Relaxed structures: Hf2S

The amount of Pd in Hf2S was varied, by putting it in place of one Hf atom in cells of 72, 42 and 24 atoms. In each cell the atoms and the lattice relaxed.

Hf2S (P63/mmc), relaxed in HSEsol:
{"group": "P6_3/mmc", "cell": {"a": 3.354, "c": 11.655}, "sites": [["Hf", "4f", "1/3", "2/3", 0.1012], ["S", "2b", 0, 0, 0.25]]}

Pd substituting for Hf in Hf2S (P63/mmc), 2.08% Pd, relaxed in r2SCAN:
{"group": "P31m", "cell": {"a": 11.698, "c": 11.757}, "sites": [["Hf", "1a", 0, 0, 0.3989], ["Hf", "2b", "1/3", "2/3", 0.1002], ["Hf", "2b", "1/3", "2/3", 0.4003], ["Hf", "3c", 0, 0.1634, 0.899], ["Hf", "3c", 0, 0.1667, 0.6001], ["Hf", "3c", 0, 0.4997, 0.4002], ["Hf", "3c", 0, 0.5008, 0.1001], ["Hf", "3c", 0, 0.666, 0.6005], ["Hf", "3c", 0, 0.6667, 0.8989], ["Hf", "6d", 0.1604, 0.8352, 0.0997], ["Hf", "6d", 0.1659, 0.4981, 0.9013], ["Hf", "6d", 0.1661, 0.8326, 0.4011], ["Hf", "6d", 0.1666, 0.5002, 0.6002], ["Pd", "1a", 0, 0, 0.0693], ["S", "3c", 0, 0.3325, 0.2495], ["S", "3c", 0, 0.3335, 0.7501], ["S", "3c", 0, 0.8311, 0.2576], ["S", "3c", 0, 0.8336, 0.7497], ["S", "6d", 0.1668, 0.6674, 0.2494], ["S", "6d", 0.1672, 0.6667, 0.7506]]}

Pd substituting for Hf in Hf2S (P63/mmc), 2.08% Pd, relaxed in PBEsol:
{"group": "P31m", "cell": {"a": 11.567, "c": 11.68}, "sites": [["Hf", "1a", 0, 0, 0.3988], ["Hf", "2b", "1/3", "2/3", 0.1011], ["Hf", "2b", "1/3", "2/3", 0.3993], ["Hf", "3c", 0, 0.1629, 0.8982], ["Hf", "3c", 0, 0.1666, 0.6013], ["Hf", "3c", 0, 0.4998, 0.3989], ["Hf", "3c", 0, 0.5007, 0.1013], ["Hf", "3c", 0, 0.666, 0.6016], ["Hf", "3c", 0, 0.6662, 0.8976], ["Hf", "6d", 0.1602, 0.8343, 0.101], ["Hf", "6d", 0.166, 0.498, 0.9001], ["Hf", "6d", 0.1662, 0.8329, 0.4], ["Hf", "6d", 0.1666, 0.5003, 0.6011], ["Pd", "1a", 0, 0, 0.0739], ["S", "3c", 0, 0.3326, 0.2492], ["S", "3c", 0, 0.3333, 0.7502], ["S", "3c", 0, 0.8319, 0.2566], ["S", "3c", 0, 0.8333, 0.75], ["S", "6d", 0.1668, 0.6677, 0.2493], ["S", "6d", 0.1673, 0.6666, 0.7505]]}

Pd substituting for Hf in Hf2S (P63/mmc), 3.57% Pd, relaxed in r2SCAN:
{"group": "P3", "cell": {"a": 8.924, "c": 11.77}, "sites": [["Hf", "1a", 0, 0, 0.6015], ["Hf", "1b", "1/3", "2/3", 0.0978], ["Hf", "1b", "1/3", "2/3", 0.399], ["Hf", "3d", 0.0459, 0.8132, 0.1], ["Hf", "3d", 0.0477, 0.8097, 0.3996], ["Hf", "3d", 0.1374, 0.4196, 0.9003], ["Hf", "3d", 0.1421, 0.4291, 0.5994], ["Hf", "3d", 0.4216, 0.2781, 0.9001], ["Hf", "3d", 0.4291, 0.2852, 0.5989], ["Hf", "3d", 0.4764, 0.0946, 0.3991], ["Hf", "3d", 0.4776, 0.0946, 0.0998], ["Pd", "1a", 0, 0, 0.9301], ["S", "1c", "2/3", "1/3", 0.2499], ["S", "1c", "2/3", "1/3", 0.7519], ["S", "3d", 0.0955, 0.62, 0.7511], ["S", "3d", 0.096, 0.6197, 0.2492], ["S", "3d", 0.2378, 0.0474, 0.2495], ["S", "3d", 0.242, 0.0484, 0.7428]]}

Pd substituting for Hf in Hf2S (P63/mmc), 3.57% Pd, relaxed in PBEsol:
{"group": "P3", "cell": {"a": 8.821, "c": 11.689}, "sites": [["Hf", "1a", 0, 0, 0.0989], ["Hf", "1a", 0, 0, 0.3982], ["Hf", "1c", "2/3", "1/3", 0.6015], ["Hf", "3d", 0.0888, 0.6113, 0.899], ["Hf", "3d", 0.0957, 0.6188, 0.6], ["Hf", "3d", 0.1429, 0.4278, 0.3983], ["Hf", "3d", 0.1446, 0.428, 0.1012], ["Hf", "3d", 0.2376, 0.0466, 0.6005], ["Hf", "3d", 0.2465, 0.0498, 0.8991], ["Hf", "3d", 0.4286, 0.2855, 0.3985], ["Hf", "3d", 0.4349, 0.2872, 0.1009], ["Pd", "1c", "2/3", "1/3", 0.9247], ["S", "1b", "1/3", "2/3", 0.2502], ["S", "1b", "1/3", "2/3", 0.7523], ["S", "3d", 0.0465, 0.8094, 0.2491], ["S", "3d", 0.0471, 0.8091, 0.7516], ["S", "3d", 0.4741, 0.0925, 0.7439], ["S", "3d", 0.476, 0.0951, 0.2493]]}

Pd substituting for Hf in Hf2S (P63/mmc), 6.25% Pd, relaxed in r2SCAN:
{"group": "P3m1", "cell": {"a": 6.741, "c": 11.771}, "sites": [["Hf", "1a", 0, 0, 0.3983], ["Hf", "1c", "2/3", "1/3", 0.602], ["Hf", "1c", "2/3", "1/3", 0.8984], ["Hf", "3d", 0.166, 0.3319, 0.9023], ["Hf", "3d", 0.1665, 0.3331, 0.601], ["Hf", "3d", 0.5014, 0.0028, 0.4012], ["Hf", "3d", 0.5045, 0.009, 0.1006], ["Pd", "1a", 0, 0, 0.0649], ["S", "1b", "1/3", "2/3", 0.248], ["S", "1b", "1/3", "2/3", 0.7509], ["S", "3d", 0.3315, 0.1658, 0.7514], ["S", "3d", 0.3378, 0.1689, 0.2561]]}

Pd substituting for Hf in Hf2S (P63/mmc), 6.25% Pd, relaxed in PBEsol:
{"group": "P3m1", "cell": {"a": 6.656, "c": 11.699}, "sites": [["Hf", "1a", 0, 0, 0.3984], ["Hf", "1c", "2/3", "1/3", 0.6025], ["Hf", "1c", "2/3", "1/3", 0.8967], ["Hf", "3d", 0.1649, 0.3298, 0.9012], ["Hf", "3d", 0.1669, 0.3337, 0.6019], ["Hf", "3d", 0.5011, 0.0022, 0.3999], ["Hf", "3d", 0.5055, 0.0109, 0.1016], ["Pd", "1a", 0, 0, 0.0718], ["S", "1b", "1/3", "2/3", 0.2473], ["S", "1b", "1/3", "2/3", 0.7516], ["S", "3d", 0.3314, 0.1657, 0.7511], ["S", "3d", 0.3365, 0.1682, 0.2549]]}

Pd substituting for Hf in Hf2S (P63/mmc), 6.25% Pd, relaxed in r2SCAN+SOC:
{"group": "P3m1", "cell": {"a": 6.733, "c": 11.756}, "sites": [["Hf", "1a", 0, 0, 0.3984], ["Hf", "1c", "2/3", "1/3", 0.6021], ["Hf", "1c", "2/3", "1/3", 0.8983], ["Hf", "3d", 0.166, 0.332, 0.9021], ["Hf", "3d", 0.1666, 0.3332, 0.601], ["Hf", "3d", 0.5013, 0.0026, 0.4012], ["Hf", "3d", 0.5045, 0.0091, 0.1007], ["Pd", "1a", 0, 0, 0.0648], ["S", "1b", "1/3", "2/3", 0.2479], ["S", "1b", "1/3", "2/3", 0.7509], ["S", "3d", 0.3315, 0.1658, 0.7514], ["S", "3d", 0.3377, 0.1689, 0.2561]]}

Pd substituting for Hf in Hf2S (P63/mmc), 6.25% Pd, relaxed in HSE06:
{"group": "P3m1", "cell": {"a": 6.737, "c": 11.793}, "sites": [["Hf", "1a", 0, 0, 0.3979], ["Hf", "1c", "2/3", "1/3", 0.6023], ["Hf", "1c", "2/3", "1/3", 0.8978], ["Hf", "3d", 0.1654, 0.3309, 0.9021], ["Hf", "3d", 0.1666, 0.3331, 0.6012], ["Hf", "3d", 0.5016, 0.0031, 0.4011], ["Hf", "3d", 0.5042, 0.0085, 0.1004], ["Pd", "1a", 0, 0, 0.067], ["S", "1b", "1/3", "2/3", 0.248], ["S", "1b", "1/3", "2/3", 0.751], ["S", "3d", 0.3312, 0.1656, 0.7513], ["S", "3d", 0.3382, 0.1691, 0.2561]]}

Pd substituting for Hf in Hf2S (P63/mmc), 6.25% Pd, relaxed in HSEsol:
{"group": "P3m1", "cell": {"a": 6.677, "c": 11.699}, "sites": [["Hf", "1a", 0, 0, 0.3977], ["Hf", "1c", "2/3", "1/3", 0.6025], ["Hf", "1c", "2/3", "1/3", 0.8973], ["Hf", "3d", 0.1648, 0.3296, 0.902], ["Hf", "3d", 0.1667, 0.3333, 0.6014], ["Hf", "3d", 0.5015, 0.0029, 0.4006], ["Hf", "3d", 0.5045, 0.0089, 0.1006], ["Pd", "1a", 0, 0, 0.0696], ["S", "1b", "1/3", "2/3", 0.2478], ["S", "1b", "1/3", "2/3", 0.7515], ["S", "3d", 0.331, 0.1655, 0.7513], ["S", "3d", 0.3378, 0.1689, 0.2554]]}
